Relaxed structures: In4Ga4As3Sb5

In In4Ga4As3Sb5, one Sb atom in 10 (site 2 of 5) was replaced by S, Se or Sn. All runs used one cell of 32 atoms, in which the atoms and the lattice relaxed.

S substituting for Sb (site 2 of 5) in In4Ga4As3Sb5 (Pmm2), 1 in 10, relaxed in r2SCAN:
32
Lattice="-4.3482 4.3593 0 4.3482 4.3593 0 0 4.3593 -24.6235" pbc="T T T"
As 0 6.539 -23.268
As 0 10.898 -23.33
In -2.212 6.539 -21.775
In 2.212 6.539 -21.775
Sb -2.174 8.719 -20.007
Sb 2.174 8.719 -20.007
Ga 0 4.455 -18.505
Ga 0 8.623 -18.505
S 0 6.539 -17.102
Sb 0 10.898 -17.112
In -2.09 6.539 -15.455
In 2.09 6.539 -15.455
Sb -2.174 8.719 -13.719
Sb 2.174 8.719 -13.719
Ga 0 4.322 -12.181
Ga 0 8.756 -12.181
Sb 0 6.539 -10.705
Sb 0 2.18 -10.642
In -2.153 6.539 -8.909
In 2.153 6.539 -8.909
As -2.174 4.359 -7.394
As 2.174 4.359 -7.394
Ga 0 4.353 -6.091
Ga 0 8.725 -6.091
As 0 2.18 -4.782
As 0 6.539 -4.795
In -2.168 6.539 -3.262
In 2.168 6.539 -3.262
Sb -2.174 4.359 -1.511
Sb 2.174 4.359 -1.511
Ga 0 0.018 0
Ga 0 4.342 0

S substituting for Sb (site 2 of 5) in In4Ga4As3Sb5 (Pmm2), 1 in 10, relaxed in PBEsol:
32
Lattice="-4.3342 4.3449 0 4.3342 4.3449 0 0 4.3449 -24.4734" pbc="T T T"
Ga 0 4.369 -24.469
Ga 0 8.666 -24.469
As 0 10.862 -23.196
As 0 6.517 -23.114
In -2.214 6.517 -21.64
In 2.214 6.517 -21.64
Sb -2.167 8.69 -19.884
Sb 2.167 8.69 -19.884
Ga 0 4.452 -18.388
Ga 0 8.583 -18.388
S 0 6.517 -16.998
Sb 0 10.862 -17.016
In -2.082 6.517 -15.366
In 2.082 6.517 -15.366
Sb -2.167 8.69 -13.639
Sb 2.167 8.69 -13.639
Ga 0 4.302 -12.109
Ga 0 8.733 -12.109
Sb 0 2.172 -10.568
Sb 0 6.517 -10.649
In -2.14 6.517 -8.855
In 2.14 6.517 -8.855
As -2.167 4.345 -7.348
As 2.167 4.345 -7.348
Ga 0 4.336 -6.053
Ga 0 8.699 -6.053
As 0 6.517 -4.77
As 0 2.172 -4.748
In -2.157 6.517 -3.241
In 2.157 6.517 -3.241
Sb -2.167 4.345 -1.501
Sb 2.167 4.345 -1.501

Se substituting for Sb (site 2 of 5) in In4Ga4As3Sb5 (Pmm2), 1 in 10, relaxed in r2SCAN:
32
Lattice="-4.3573 4.3708 0 4.3573 4.3708 0 0 4.3708 -24.7188" pbc="T T T"
As 0 6.556 -23.411
As 0 10.927 -23.442
In -2.198 6.556 -21.908
In 2.198 6.556 -21.908
Sb -2.179 8.742 -20.141
Sb 2.179 8.742 -20.141
Ga 0 4.4 -18.643
Ga 0 8.712 -18.643
Se 0 6.556 -17.165
Sb 0 10.927 -17.169
In -2.146 6.556 -15.448
In 2.146 6.556 -15.448
Sb -2.179 8.742 -13.718
Sb 2.179 8.742 -13.718
Ga 0 4.349 -12.18
Ga 0 8.763 -12.18
Sb 0 2.185 -10.66
Sb 0 6.556 -10.695
In -2.167 6.556 -8.915
In 2.167 6.556 -8.915
As -2.179 4.371 -7.405
As 2.179 4.371 -7.405
Ga 0 4.368 -6.105
Ga 0 8.744 -6.105
As 0 2.185 -4.805
As 0 6.556 -4.809
In -2.176 6.556 -3.284
In 2.176 6.556 -3.284
Sb -2.179 4.371 -1.537
Sb 2.179 4.371 -1.537
Ga 0 0.009 -0.029
Ga 0 4.362 -0.029

Se substituting for Sb (site 2 of 5) in In4Ga4As3Sb5 (Pmm2), 1 in 10, relaxed in PBEsol:
32
Lattice="-4.3429 4.357 0 4.3429 4.357 0 0 4.357 -24.5717" pbc="T T T"
As 0 6.535 -23.266
As 0 10.892 -23.31
In -2.197 6.535 -21.778
In 2.197 6.535 -21.778
Sb -2.171 8.714 -20.023
Sb 2.171 8.714 -20.023
Ga 0 4.393 -18.53
Ga 0 8.678 -18.53
Se 0 6.535 -17.064
Sb 0 10.892 -17.069
In -2.136 6.535 -15.358
In 2.136 6.535 -15.358
Sb -2.171 8.714 -13.638
Sb 2.171 8.714 -13.638
Ga 0 4.33 -12.108
Ga 0 8.741 -12.108
Sb 0 2.178 -10.589
Sb 0 6.535 -10.637
In -2.155 6.535 -8.861
In 2.155 6.535 -8.861
As -2.171 4.357 -7.36
As 2.171 4.357 -7.36
Ga 0 4.352 -6.067
Ga 0 8.719 -6.067
As 0 2.178 -4.773
As 0 6.535 -4.784
In -2.166 6.535 -3.264
In 2.166 6.535 -3.264
Sb -2.171 4.357 -1.528
Sb 2.171 4.357 -1.528
Ga 0 0.012 -0.026
Ga 0 4.345 -0.026

Sn substituting for Sb (site 2 of 5) in In4Ga4As3Sb5 (Pmm2), 1 in 10, spin-polarized, relaxed in r2SCAN:
32
Lattice="-4.3289 4.3495 0 4.3289 4.3495 0 0 4.3495 -25.012" pbc="T T T"
As 0 6.524 -23.765
As 0 10.874 -23.744
In -2.153 6.524 -22.216
In 2.153 6.524 -22.216
Sb -2.164 8.699 -20.445
Sb 2.164 8.699 -20.445
Ga 0 4.363 -18.903
Ga 0 8.685 -18.903
Sn 0 6.524 -17.415
Sb 0 10.874 -17.372
In -2.114 6.524 -15.574
In 2.114 6.524 -15.574
Sb -2.164 8.699 -13.812
Sb 2.164 8.699 -13.812
Ga 0 4.352 -12.274
Ga 0 8.696 -12.274
Sb 0 2.175 -10.761
Sb 0 6.524 -10.753
In -2.166 6.524 -8.994
In 2.166 6.524 -8.994
As -2.164 4.35 -7.471
As 2.164 4.35 -7.471
Ga 0 4.351 -6.162
Ga 0 8.698 -6.162
As 0 2.175 -4.863
As 0 6.524 -4.859
In -2.167 6.524 -3.328
In 2.167 6.524 -3.328
Sb -2.164 4.35 -1.581
Sb 2.164 4.35 -1.581
Ga 0 4.354 -0.065
Ga 0 8.694 -0.065

Sn substituting for Sb (site 2 of 5) in In4Ga4As3Sb5 (Pmm2), 1 in 10, spin-polarized, relaxed in PBEsol:
32
Lattice="-4.3142 4.3316 0 4.3142 4.3316 0 0 4.3316 -24.9235" pbc="T T T"
As 0 6.497 -23.684
As 0 10.829 -23.66
In -2.145 6.497 -22.143
In 2.145 6.497 -22.143
Sb -2.157 8.663 -20.373
Sb 2.157 8.663 -20.373
Ga 0 4.341 -18.84
Ga 0 8.653 -18.84
Sn 0 6.497 -17.351
Sb 0 10.829 -17.304
In -2.107 6.497 -15.518
In 2.107 6.497 -15.518
Sb -2.157 8.663 -13.764
Sb 2.157 8.663 -13.764
Ga 0 4.335 -12.228
Ga 0 8.66 -12.228
Sb 0 2.166 -10.721
Sb 0 6.497 -10.713
In -2.159 6.497 -8.959
In 2.159 6.497 -8.959
As -2.157 4.332 -7.444
As 2.157 4.332 -7.444
Ga 0 4.333 -6.139
Ga 0 8.661 -6.139
As 0 2.166 -4.846
As 0 6.497 -4.84
In -2.16 6.497 -3.318
In 2.16 6.497 -3.318
Sb -2.157 4.332 -1.577
Sb 2.157 4.332 -1.577
Ga 0 4.338 -0.064
Ga 0 8.657 -0.064
